Relaxed structures: Al2O3

In Al2O3, every Al atom was replaced by Sc or In. Each began in the structure of Al2O3, and the atoms and the lattice relaxed within its symmetry.

Sc2O3 (C2/m), relaxed in PBE:
{"group": "C2/m", "cell": {"a": 13.149, "b": 3.282, "c": 6.313, "beta": 104.64}, "sites": [["O", "4i", 0.0069, 0.5, 0.7452], ["O", "4i", 0.1625, 0, 0.1137], ["O", "4i", 0.1739, 0, 0.5602], ["Sc", "4i", 0.0934, 0, 0.7951], ["Sc", "4i", 0.1582, 0.5, 0.3181]]}
